Relaxed structures: Pb2Mg3As2O2

In Pb2Mg3As2O2, every Pb atom was replaced by Sr or Sn. Each began in the structure of Pb2Mg3As2O2, and the atoms and the lattice relaxed within its symmetry.

Pb2Mg3As2O2 (I4/mmm), relaxed in PBEsol (VASP):
{"group": "I4/mmm", "cell": {"a": 4.188, "c": 18.726}, "sites": [["As", "4e", 0, 0, 0.1635], ["Mg", "2a", 0, 0, 0], ["Mg", "4d", 0, 0.5, 0.25], ["O", "4c", 0, 0.5, 0], ["Pb", "4e", 0, 0, 0.4147]]}
